Rb2TaNbO6 (R3m)

This crystal was built from K2TaNbO6 (R3m; itself made from KNbO3 by substitution) by replacing K by Rb.

The geometry is from PBEsol (VASP, 520 eV cutoff) under symmetry constraints. Single-point runs followed with the hybrid HSE06 (Quantum ESPRESSO). Values from the machine-learned potential PET-OMAD-S follow a separate relaxation.

Computing times, on virtual CPUs of a shared Intel Xeon server
Method | k-points | One run
PBEsol (VASP) | 5×5×5 | not given
r2SCAN (VASP) | 5×5×5 | not given
TASK (GPAW) | 5×5×5 | 6.4 min on 2 CPUs
HSE06 (Quantum ESPRESSO) | 3×3×3 | not given
DD-r2SCANH (VASP) | 3×3×3 | not given
PET-OMAD-S | n/a | under 1 s on 1 CPU
One run is the wall time to compute the 10-atom cell from scratch, at fixed geometry with those k-points, plus any analysis of its bands, orbitals and charges, which differs between methods. One run of DD-r2SCANH (VASP) leaves out the run for its permittivity.

The thermal expansion is from quasi-harmonic theory to first order, for the perfect crystal. Against 85 measured crystals, PBEsol's mean coefficient was typically 8% off in insulators and 12% in metals, mostly too low, and one time in ten a quarter off or more. The phonons were computed in supercells, with k-meshes of their own.

The crystal is trigonal, R3m (No. 160, hexagonal axes), with a = 5.718 Å, c = 14.034 Å. Its sites are O 9b (0.5015, 0.0031, 0.0140), 9b (0.3299, 0.1649, 0.1807); Rb 3a (0, 0, 0.5085), 3a (0, 0, 0.0085); Nb 3a (0, 0, 0.2524); Ta 3a (0, 0, 0.7528).

Property | Method and value
Band gap (eV) | PBEsol gives 2.22, HSE06 gives 3.45
Formation energy (eV/atom) | PBEsol gives −2.629
Volume per atom (Å³) | PBEsol gives 13.25, PET-OMAD-S gives 13.23
Mean linear thermal expansion coefficient at 300 K (10⁻⁶/K) | PBEsol gives 5.52

In PBEsol the gap is direct; the valence edge is mainly O p; the conduction edge is mainly Nb d and Ta d.

At 0 K, PBEsol finds no imaginary vibration at the zone centre, though r2SCAN in the program VASP finds almost no stiffness against one strain.